Relaxed structures: Ge3SiO8

The amount of F in Ge3SiO8 was varied, by putting it in place of one O atom (site 2 of 4) in cells of 24 and 12 atoms. In each cell the atoms and the lattice relaxed.

Ge3SiO8 (P2/m), relaxed in AM05 (SIESTA):
{"group": "P2/m", "cell": {"a": 4.384, "b": 2.866, "c": 8.812, "beta": 90.38}, "sites": [["Ge", "1h", 0.5, 0.5, 0.5], ["Ge", "2m", 0.0008, 0, 0.7584], ["O", "2m", 0.3037, 0, 0.5979], ["O", "2m", 0.3149, 0, 0.0898], ["O", "2n", 0.1924, 0.5, 0.3407], ["O", "2n", 0.2084, 0.5, 0.8557], ["Si", "1e", 0.5, 0.5, 0]]}

F substituting for O (site 2 of 4) in Ge3SiO8 (P2/m), 6.25% F, relaxed in r2SCAN (VASP):
24
Lattice="-4.4147 2.8608 0.0221 4.4147 2.8608 -0.0221 0.0445 -2.8608 -8.8355" pbc="T T T"
Si 2.145 1.43 -8.731
O -1.376 -0.014 -8.005
O 3.039 0.014 -8.028
O 0.934 -1.43 -7.588
O 0.897 1.43 -7.555
Ge 0.031 -0.017 -6.681
Ge 0.031 2.877 -6.681
O -0.802 1.43 -5.821
O 3.599 1.43 -5.832
O 1.377 -0.007 -5.319
O 1.377 2.867 -5.319
Ge -2.134 1.43 -4.465
Ge 2.239 1.43 -4.45
O -1.311 0.01 -3.536
O -1.311 2.85 -3.536
O -3.488 1.43 -3.048
O 0.879 1.43 -2.999
Ge 0.077 -0.056 -2.219
Ge 0.077 2.917 -2.219
O -0.892 4.291 -1.268
F -1.013 1.43 -1.166
O -3.027 2.853 -0.774
O 1.387 2.869 -0.797
Si -2.204 4.291 0.01

F substituting for O (site 2 of 4) in Ge3SiO8 (P2/m), 6.25% F, relaxed in PBE (GPAW):
24
Lattice="-4.4839 2.894 0.0249 4.4839 2.894 -0.0249 0.0499 -2.894 -8.9771" pbc="T T T"
Si 2.177 1.447 -8.868
O 3.088 0.016 -8.168
O -1.396 -0.016 -8.143
O 0.953 -1.447 -7.706
O 0.913 1.447 -7.675
Ge 0.036 -0.018 -6.788
Ge 0.036 2.912 -6.788
O -0.81 1.447 -5.922
O 3.662 1.447 -5.931
O 1.403 -0.003 -5.396
O 1.403 2.897 -5.396
Ge -2.164 1.447 -4.536
Ge 2.281 1.447 -4.518
O -1.334 0.009 -3.591
O -1.334 2.885 -3.591
O -3.545 1.447 -3.089
O 0.883 1.447 -3.034
Ge 0.077 -0.058 -2.251
Ge 0.077 2.952 -2.251
O -0.903 4.341 -1.293
F -1.004 1.447 -1.21
O -3.072 2.884 -0.783
O 1.412 2.904 -0.808
Si -2.239 4.341 0.012

F substituting for O (site 2 of 4) in Ge3SiO8 (P2/m), 6.25% F, relaxed in AM05 (SIESTA):
24
Lattice="-4.4514 2.9005 0.0227 4.4514 2.9005 -0.0227 0.0455 -2.9005 -8.918" pbc="T T T"
Si 2.164 1.45 -8.815
O -1.39 -0.018 -8.093
O 3.062 0.018 -8.116
O 0.955 -1.45 -7.664
O 0.908 1.45 -7.631
Ge 0.034 -0.018 -6.754
Ge 0.034 2.918 -6.754
O -0.801 1.45 -5.887
O 3.637 1.45 -5.896
O 1.387 -0.004 -5.36
O 1.387 2.904 -5.36
Ge -2.148 1.45 -4.514
Ge 2.261 1.45 -4.488
O -1.333 0.011 -3.561
O -1.333 2.89 -3.561
O -3.528 1.45 -3.067
O 0.872 1.45 -3.009
Ge 0.078 -0.058 -2.229
Ge 0.078 2.959 -2.229
O -0.905 4.351 -1.274
F -1.012 1.45 -1.19
O -3.047 2.89 -0.775
O 1.404 2.911 -0.798
Si -2.22 4.351 0.01

F substituting for O (site 2 of 4) in Ge3SiO8 (P2/m), 12.5% F, relaxed in r2SCAN (VASP):
12
Lattice="0 -2.8273 0 -4.4994 0 0.1424 0.2861 0 -9.1397" pbc="T T T"
Si -2.141 -1.414 -8.915
O -1.334 0 -8.101
O -3.463 -1.414 -7.685
Ge 0.176 0 -6.93
O -0.606 -1.414 -5.999
O -2.888 0 -5.458
Ge -1.966 -1.414 -4.651
O -1.093 0 -3.791
O -3.237 -1.414 -3.132
Ge -4.128 0 -2.321
F -1.238 -1.414 -0.972
O -3.219 0 -0.599

F substituting for O (site 2 of 4) in Ge3SiO8 (P2/m), 12.5% F, relaxed in PBE (GPAW):
12
Lattice="0 -2.872 0 -4.5664 0 0.1323 0.2666 0 -9.2404" pbc="T T T"
Si -2.181 -1.436 -9.028
O -1.365 0 -8.208
O -3.526 -1.436 -7.781
Ge 0.167 0 -7.009
O -0.623 -1.436 -6.067
O -2.945 0 -5.52
Ge -2.015 -1.436 -4.704
O -1.144 0 -3.815
O -3.325 -1.436 -3.163
Ge -4.214 0 -2.345
F -1.24 -1.436 -1.015
O -3.255 0 -0.614

F substituting for O (site 2 of 4) in Ge3SiO8 (P2/m), 12.5% F, relaxed in AM05 (SIESTA):
12
Lattice="0 -2.8727 0 -4.5369 0 0.1139 0.2294 0 -9.1763" pbc="T T T"
Si -2.191 -1.436 -8.977
O -1.383 0 -8.162
O -3.525 -1.436 -7.756
Ge 0.14 0 -6.968
O -0.637 -1.436 -6.024
O -2.954 0 -5.502
Ge -2.036 -1.436 -4.679
O -1.175 0 -3.787
O -3.336 -1.436 -3.143
Ge -4.225 0 -2.326
F -1.199 -1.436 -1.019
O -3.21 0 -0.621
